Computed properties of MgAg4Cd2Sn (R-3m)

The starting structure is that of MgAg2Cd (Fm-3m), with half of the Mg replaced by Sn in one ordered arrangement.

We optimised the atoms and lattice with plane-wave PBE in VASP, keeping the symmetry. For comparison we relaxed it with the machine-learned potential MACE-MPA-0.

Computing times, on virtual CPUs of a shared server
Method | k-points | One run
PBE (VASP) | 8×8×8 | 4.4 min on 1 CPU
TPSS (VASP) | 8×8×8 | 6 min on 2 CPUs
MACE-MPA-0 | n/a | under 1 s on 1 CPU
One run is the wall time to compute the 8-atom cell from scratch, at fixed geometry with those k-points, plus any analysis of its bands, orbitals and charges, which differs between methods.

A machine-learned potential finds that this structure, once disturbed, distorts and gains at least 17 meV per atom. The density of states is a broadened average over interpolated bands, and can be 20% or more from the value at the Fermi level itself. The k-mesh alone can make changes of about 3% in the density of states, so its trend here is hardly resolved.

Property | PBE | MACE-MPA-0
Formation energy (eV/atom) | −0.066 | −0.079
Volume per atom (Å³) | 19.99 | 19.79
Density of states at E_F (states/eV per atom) | 0.27 | n/a

It has no band gap in PBE.

At 0 K, MACE-MPA-0 finds almost no stiffness against one strain.

Trigonal, R-3m (No. 166, hexagonal axes), with a = 4.801 Å, c = 24.039 Å
Mg 3a (0, 0, 0)
Ag 6c (0, 0, 0.3738), 6c (0, 0, 0.1210)
Cd 6c (0, 0, 0.2546)
Sn 3b (0, 0, 1/2)